Computed properties of CaNiSiGe2 (I4mm)

CaNiSiGe2 was modelled from CaPtSiGe2 (I4mm) by replacing Pt by Ni.

Method
Structure relaxed by r2SCAN in our DFT code. Relaxed separately: PBEsol (our DFT code).

Computing times, on virtual CPUs of a shared AMD EPYC server
Method | k-points | One run
r2SCAN (our DFT code) | 9×9×9 | 45 s on 1 CPU
PBEsol (our DFT code) | 9×9×9 | 30 s on 1 CPU
MS2 (GPAW) | 9×9×9 | not given
MS0 (VASP) | 9×9×9 | not given
HSE06 (our DFT code) | 7×7×7 | 47 s on 4 CPUs
PBEsol+DMFT (w2dynamics) | 10×10×10 | not given
One run is the wall time to compute the 5-atom cell from scratch, at fixed geometry with those k-points, plus any analysis of its bands, orbitals and charges, which differs between methods. DMFT's k-points and times are for primitive cells, which can have fewer atoms, and one run covers its bands and all the iterations of its loop.

The properties listed below are for a state with no moment on Ni. The plasma energy is the unscreened one, from the bands' slopes on the Fermi surface, which was sampled on a fine grid of its own, and not on the k-mesh. It is not the plasmon's energy, which is shifted by transitions between bands. Among metals that have been measured, Drude fits to optical data mostly come within 10% of such values for simple and noble metals. They are up to about 40% lower for transition metals and their compounds, and lower still for strongly correlated ones. The mean over directions is a root mean square. The resistivity is only the part that phonons cause in a perfect, ordered crystal, by the Boltzmann equation with harmonic phonons and no thermal expansion. In tests, half of 74 compounds measured 1.1 to 2 times r2SCAN's value, or 1.2 to 2.1 times PBEsol's, in part from their defects. A quarter measured more, carbides often several times as much, and a few about a third less than was computed. The mean over directions is the inverse of the mean conductivity, and is near a polycrystal's value.

Structure
The crystal is tetragonal (I4mm). Its primitive cell in fractional coordinates:
a, b, c = 4.227, 4.227, 5.704 Å; α, β, γ = 111.75°, 68.25°, 90°
Si 0.5881 0.4119 0.8238
Ca 0.0016 0.9984 0.9969
Ge 0.7484 0.7516 0.5032
Ge 0.2484 0.2516 0.5032
Ni 0.3598 0.6402 0.2805

Stability
At 0 K, r2SCAN finds no imaginary vibration in a supercell of 135 atoms.

Properties
Property | r2SCAN | PBEsol
Formation energy (eV/atom) | −0.438 | −0.509
Volume per atom (Å³) | 17.36 | 17.11
Resistivity from phonons at 300 K (mean over directions), in μΩ cm | 18.6 | 16.9
Drude plasma energy (mean over directions), in eV | 5.10 | 5.10

It has no band gap in r2SCAN. It has none in HSE06 either. Dynamical mean-field theory (PBEsol+DMFT in w2dynamics; U = 8.5 eV and J = 0.93 eV on Ni d) describes the paramagnet at 600 K. Such results depend on U and J. The paramagnet is a Fermi liquid. It has a mass enhancement of 1.1 and no large unscreened d moment.